Computed properties of YInSb2S8 (C2/m)

YInSb2S8 was built from InSbS4 (P2/m) by replacing 50% of the In by Y in an ordered pattern.

Our DFT code relaxed the cell in r2SCAN+D3(BJ), with our DFT code's soft PAW datasets, plane waves to 500 eV, Gaussian smearing of 0.02 eV. A copy was also relaxed with the hybrid HSE06+D3(BJ) (our DFT code) and rVV10 (our DFT code).

Computing times, on virtual CPUs of a shared AMD EPYC server
Method | k-points | One run
r2SCAN+D3(BJ) (our DFT code) | 5×5×5 | 84 s on 1 CPU
rVV10 (our DFT code) | 5×5×5 | 69 s on 1 CPU
TPSS (VASP) | 5×5×5 | not given
mTASK (VASP) | 5×5×5 | not given
r2SCANh (VASP) | 3×3×3 | not given
HSE06+D3(BJ) (our DFT code) | 3×3×3 | 61 s on 1 CPU
One run is the wall time to compute the 12-atom cell from scratch, at fixed geometry with those k-points, plus any analysis of its bands, orbitals and charges, which differs between methods. Semilocal runs correct the energies, forces and stresses of HSE06+D3(BJ) (our DFT code) for a coarse k-mesh, and a single run's time leaves them out.

Spin-orbit coupling is left out of the properties listed below, though the crystal holds Sb. The formation energy's elemental references include the S8 molecule. HSE06+D3(BJ) (our DFT code): In tests on layered crystals, this functional made a layer's own lattice about 1% too small, and put the layers about 3% too close. The HSE06+D3(BJ) k-mesh is coarse, which can put its gap about 0.1 eV off.

data_YInSb2S8
_symmetry_space_group_name_H-M 'C2/m'
_symmetry_Int_Tables_number 12
_cell_length_a 11.776
_cell_length_b 7.4
_cell_length_c 8.774
_cell_angle_alpha 90
_cell_angle_beta 132.01
_cell_angle_gamma 90
loop_
_atom_site_label
_atom_site_fract_x
_atom_site_fract_y
_atom_site_fract_z
S1 0.0495 0 0.3505
S2 0.5473 0 0.3433
S3 0.2197 0.2576 0.1895
Y1 0 0 0
In1 0 0.5 0
Sb1 0.25 0.25 0.5

At 0 K, r2SCAN+D3(BJ) finds no imaginary vibration at the zone centre. Its r2SCAN+D3(BJ) energy of mixing from InSbS4 and YSbS4 in the P2/m structure is +12 meV/atom.

Property | Method and value
Band gap (eV) | r2SCAN+D3(BJ) gives 0.57, HSE06+D3(BJ) gives 1.06, rVV10 gives 0.00
Formation energy (eV/atom) | r2SCAN+D3(BJ) gives −0.762, HSE06+D3(BJ) gives −0.764, rVV10 gives −0.643
Volume per atom (Å³) | r2SCAN+D3(BJ) gives 23.67, HSE06+D3(BJ) gives 22.38, rVV10 gives 24.03
Bulk modulus (GPa) | rVV10 gives 35

In r2SCAN+D3(BJ) the valence edge is mainly S p; the conduction edge is mainly S p and Sb s.